Relaxed structures: IrCoCdSi

Films of IrCoCdSi with (110) faces were cut to different thicknesses. Each has the bulk's composition, and bare surfaces. The in-plane lattice was held at the bulk's, and all atoms relaxed.

IrCoCdSi (P4mm), spin-polarized, relaxed in LDA (SIESTA):
{"group": "P4mm", "cell": {"a": 2.815, "c": 6.659}, "sites": [["Cd", "1a", 0, 0, 0.0161], ["Co", "1b", 0.5, 0.5, 0.2993], ["Ir", "1b", 0.5, 0.5, 0.7008], ["Si", "1a", 0, 0, 0.4838]]}

The (110) surface of IrCoCdSi (P4mm), 4.0 Å film, spin-polarized, relaxed in PBEsol (VASP):
8
Lattice="6.723 0 0 0 4.0089 0 0 0 15.0046" pbc="T T F"
Si 3.27 2.004 6.344
Cd 0.021 2.004 6.381
Ir 2.083 0 6.474
Co 4.711 0 6.876
Co 4.711 2.004 8.129
Ir 2.083 2.004 8.531
Cd 0.021 0 8.624
Si 3.27 0 8.66

The (110) surface of IrCoCdSi (P4mm), 4.0 Å film, spin-polarized, relaxed in LDA (SIESTA):
8
Lattice="6.6591 0 0 0 3.9807 0 0 0 15.0046" pbc="T T F"
Si 3.252 1.99 6.336
Cd 0.006 1.99 6.384
Ir 2.058 0 6.483
Co 4.673 0 6.904
Co 4.673 1.99 8.101
Ir 2.058 1.99 8.522
Cd 0.006 0 8.62
Si 3.252 0 8.669

The (110) surface of IrCoCdSi (P4mm), 6.0 Å film, spin-polarized, relaxed in PBEsol (VASP):
12
Lattice="6.723 0 0 0 4.0089 0 0 0 17.0092" pbc="T T F"
Cd 6.652 2.004 6.335
Ir 2.04 0 6.532
Si 3.442 2.004 6.469
Co 4.692 0 6.671
Si 3.416 0 8.505
Cd 6.649 0 8.505
Ir 1.997 2.004 8.505
Co 4.707 2.004 8.505
Co 4.692 0 10.339
Ir 2.04 0 10.477
Si 3.442 2.004 10.54
Cd 6.652 2.004 10.674

The (110) surface of IrCoCdSi (P4mm), 6.0 Å film, spin-polarized, relaxed in LDA (SIESTA) (doubtful):
12
Lattice="6.6591 0 0 0 3.9807 0 0 0 17.0092" pbc="T T F"
Cd 6.578 1.99 6.369
Ir 2.018 0 6.544
Si 3.432 1.99 6.473
Co 4.65 0 6.694
Si 3.386 0 8.505
Cd 6.58 0 8.505
Ir 1.961 1.99 8.505
Co 4.663 1.99 8.505
Co 4.65 0 10.315
Ir 2.018 0 10.465
Si 3.432 1.99 10.536
Cd 6.578 1.99 10.641

The (110) surface of IrCoCdSi (P4mm), 8.0 Å film, spin-polarized, relaxed in PBEsol (VASP):
16
Lattice="6.723 0 0 0 4.0089 0 0 0 19.0139" pbc="T T F"
Cd 6.66 2.004 6.307
Ir 2.053 0 6.528
Si 3.44 2.004 6.473
Co 4.684 0 6.632
Cd 6.626 0 8.444
Si 3.452 0 8.517
Ir 2.001 2.004 8.54
Co 4.699 2.004 8.543
Ir 2.001 0 10.474
Co 4.699 0 10.47
Si 3.452 2.004 10.497
Cd 6.626 2.004 10.57
Co 4.684 2.004 12.382
Si 3.44 0 12.541
Ir 2.053 2.004 12.486
Cd 6.66 0 12.707

The (110) surface of IrCoCdSi (P4mm), 8.0 Å film, spin-polarized, relaxed in LDA (SIESTA) (doubtful):
16
Lattice="6.6591 0 0 0 3.9807 0 0 0 19.0139" pbc="T T F"
Cd 6.584 1.99 6.346
Ir 2.029 0 6.55
Si 3.432 1.99 6.474
Co 4.64 0 6.667
Si 3.421 0 8.526
Cd 6.56 0 8.459
Ir 1.971 1.99 8.543
Co 4.659 1.99 8.558
Ir 1.971 0 10.471
Co 4.659 0 10.456
Si 3.421 1.99 10.488
Cd 6.56 1.99 10.555
Co 4.64 1.99 12.347
Si 3.432 0 12.54
Ir 2.029 1.99 12.464
Cd 6.584 0 12.668
